Relaxed structures: Ba2Mg3Al

In Ba2Mg3Al, every Al atom was replaced by Si, Zn or Ga. Each began in the structure of Ba2Mg3Al, and the atoms and the lattice relaxed within its symmetry.

Ba2Mg3Al (R-3m), relaxed in LDA (VASP):
{"group": "R-3m", "cell": {"a": 6.251, "c": 15.415}, "sites": [["Al", "3a", 0, 0, 0], ["Ba", "6c", 0, 0, 0.3713], ["Mg", "9d", 0, 0.5, 0.5]]}

Ba2Mg3Al (R-3m), relaxed in mBEEF (VASP):
{"group": "R-3m", "cell": {"a": 6.408, "c": 15.901}, "sites": [["Al", "3a", 0, 0, 0], ["Ba", "6c", 0, 0, 0.3704], ["Mg", "9d", 0, 0.5, 0.5]]}

Ba2Mg3Al (R-3m), relaxed in HSEsol (our DFT code):
{"group": "R-3m", "cell": {"a": 6.38, "c": 15.738}, "sites": [["Al", "3a", 0, 0, 0], ["Ba", "6c", 0, 0, 0.3713], ["Mg", "9d", 0, 0.5, 0.5]]}

Ba2Mg3Al (R-3m), relaxed in HSE06 (our DFT code):
{"group": "R-3m", "cell": {"a": 6.448, "c": 15.905}, "sites": [["Al", "3a", 0, 0, 0], ["Ba", "6c", 0, 0, 0.3715], ["Mg", "9d", 0, 0.5, 0.5]]}

Ba2Mg3Si (R-3m), relaxed in LDA (VASP):
{"group": "R-3m", "cell": {"a": 5.999, "c": 15.718}, "sites": [["Ba", "6c", 0, 0, 0.3649], ["Mg", "9d", 0, 0.5, 0.5], ["Si", "3a", 0, 0, 0]]}

Ba2Mg3Si (R-3m), relaxed in r2SCAN (our DFT code):
{"group": "R-3m", "cell": {"a": 6.159, "c": 16.238}, "sites": [["Ba", "6c", 0, 0, 0.3657], ["Mg", "9d", 0, 0.5, 0.5], ["Si", "3a", 0, 0, 0]]}

Ba2Mg3Si (R-3m), relaxed in mBEEF (VASP):
{"group": "R-3m", "cell": {"a": 6.126, "c": 16.331}, "sites": [["Ba", "6c", 0, 0, 0.3647], ["Mg", "9d", 0, 0.5, 0.5], ["Si", "3a", 0, 0, 0]]}

Ba2Mg3Si (R-3m), relaxed in HSEsol (our DFT code):
{"group": "R-3m", "cell": {"a": 6.071, "c": 16.154}, "sites": [["Ba", "6c", 0, 0, 0.3644], ["Mg", "9d", 0, 0.5, 0.5], ["Si", "3a", 0, 0, 0]]}

Ba2Mg3Si (R-3m), relaxed in HSE06 (our DFT code):
{"group": "R-3m", "cell": {"a": 6.134, "c": 16.342}, "sites": [["Ba", "6c", 0, 0, 0.3649], ["Mg", "9d", 0, 0.5, 0.5], ["Si", "3a", 0, 0, 0]]}

Ba2Mg3Zn (R-3m), relaxed in LDA (VASP):
{"group": "R-3m", "cell": {"a": 6.245, "c": 15.332}, "sites": [["Ba", "6c", 0, 0, 0.3724], ["Mg", "9d", 0, 0.5, 0.5], ["Zn", "3a", 0, 0, 0]]}

Ba2Mg3Zn (R-3m), relaxed in mBEEF (VASP):
{"group": "R-3m", "cell": {"a": 6.44, "c": 15.976}, "sites": [["Ba", "6c", 0, 0, 0.3732], ["Mg", "9d", 0, 0.5, 0.5], ["Zn", "3a", 0, 0, 0]]}

Ba2Mg3Zn (R-3m), relaxed in HSEsol (our DFT code):
{"group": "R-3m", "cell": {"a": 6.413, "c": 15.717}, "sites": [["Ba", "6c", 0, 0, 0.373], ["Mg", "9d", 0, 0.5, 0.5], ["Zn", "3a", 0, 0, 0]]}

Ba2Mg3Zn (R-3m), relaxed in HSE06 (our DFT code):
{"group": "R-3m", "cell": {"a": 6.484, "c": 15.993}, "sites": [["Ba", "6c", 0, 0, 0.3732], ["Mg", "9d", 0, 0.5, 0.5], ["Zn", "3a", 0, 0, 0]]}

Ba2Mg3Ga (R-3m), unstable to distortion according to a learned potential, relaxed in PBEsol (our DFT code):
{"group": "R-3m", "cell": {"a": 6.279, "c": 15.64}, "sites": [["Ba", "6c", 0, 0, 0.3704], ["Ga", "3a", 0, 0, 0], ["Mg", "9d", 0, 0.5, 0.5]]}

Ba2Mg3Ga (R-3m), unstable to distortion according to a learned potential, relaxed in LDA (VASP):
{"group": "R-3m", "cell": {"a": 6.181, "c": 15.425}, "sites": [["Ba", "6c", 0, 0, 0.3699], ["Ga", "3a", 0, 0, 0], ["Mg", "9d", 0, 0.5, 0.5]]}

Ba2Mg3Ga (R-3m), unstable to distortion according to a learned potential, relaxed in r2SCAN (our DFT code):
{"group": "R-3m", "cell": {"a": 6.369, "c": 15.91}, "sites": [["Ba", "6c", 0, 0, 0.3708], ["Ga", "3a", 0, 0, 0], ["Mg", "9d", 0, 0.5, 0.5]]}

Ba2Mg3Ga (R-3m), unstable to distortion according to a learned potential, relaxed in mBEEF (VASP):
{"group": "R-3m", "cell": {"a": 6.36, "c": 15.871}, "sites": [["Ba", "6c", 0, 0, 0.3707], ["Ga", "3a", 0, 0, 0], ["Mg", "9d", 0, 0.5, 0.5]]}

Ba2Mg3Ga (R-3m), unstable to distortion according to a learned potential, relaxed in HSEsol (our DFT code):
{"group": "R-3m", "cell": {"a": 6.332, "c": 15.712}, "sites": [["Ba", "6c", 0, 0, 0.3708], ["Ga", "3a", 0, 0, 0], ["Mg", "9d", 0, 0.5, 0.5]]}

Ba2Mg3Ga (R-3m), unstable to distortion according to a learned potential, relaxed in HSE06 (our DFT code):
{"group": "R-3m", "cell": {"a": 6.411, "c": 15.9}, "sites": [["Ba", "6c", 0, 0, 0.3713], ["Ga", "3a", 0, 0, 0], ["Mg", "9d", 0, 0.5, 0.5]]}
